Na2LiSb (P63mc)

This crystal was built from Na3Sb (P63/mmc) by replacing 33.3% of the Na by Li in an ordered pattern.

How was it computed?
PBEsol: plane-wave DFT (VASP), gave the structure
G0W0@PBE: many-body GW (VASP), at the PBEsol geometry
PET-OMAD-S: machine-learned potential, relaxed for itself
mBJ: DFT with a model potential (VASP), at the PBEsol geometry

Computing times, on virtual CPUs of a shared server
Method | k-points | One run
PBEsol (VASP) | 5×5×3 | 32 s on 1 CPU
mBJ (VASP) | 5×5×3 | 47 s on 1 CPU
G0W0@PBE (VASP) | 3×3×1 | 9.9 min on 6 CPUs
PET-OMAD-S | n/a | under 1 s on 1 CPU
One run is the wall time to compute the 8-atom cell from scratch, at fixed geometry with those k-points, plus any analysis of its bands, orbitals and charges, which differs between methods.

The G0W0@PBE gap is rough, as its k-mesh is coarse.

Where are the atoms?
Hexagonal, P63mc (No. 186), with a = 5.198 Å, c = 8.840 Å
Li 2b (2/3, 1/3, 0.412)
Na 2a (0, 0, 0.280), 2b (2/3, 1/3, 0.076)
Sb 2b (1/3, 2/3, 0.232)

What does the calculation predict?
Property | Method and value
Band gap (eV) | PBEsol gives 0.72, G0W0@PBE gives 1.37, mBJ gives 1.85
Formation energy (eV/atom) | PBEsol gives −0.441, PET-OMAD-S gives −0.450
Volume per atom (Å³) | PBEsol gives 25.85, PET-OMAD-S gives 25.76
Bulk modulus (GPa) | PBEsol gives 20, PET-OMAD-S gives 19
Harmonic-mean electron mass (m_e) | PBEsol gives 0.094, mBJ gives 0.200
Harmonic-mean hole mass (m_e) | PBEsol gives 0.25, mBJ gives 0.55
Shear modulus (GPa) | PBEsol gives 7, PET-OMAD-S gives 6

In PBEsol the gap is direct; the valence edge is mainly Sb p; the conduction edge is mainly Sb s and Na s. Local-orbital BLYP+D3(BJ) in the program SIESTA disagrees on the volume per atom, giving 22.36 Å³.

What is known of its stability?
At 0 K, PBEsol finds a vibration that is very soft or unstable, though PBEsol in the program GPAW finds no imaginary vibration at the zone centre. Its PBEsol energy of mixing from Na3Sb and Li3Sb in the P63/mmc structure is +55 meV/atom.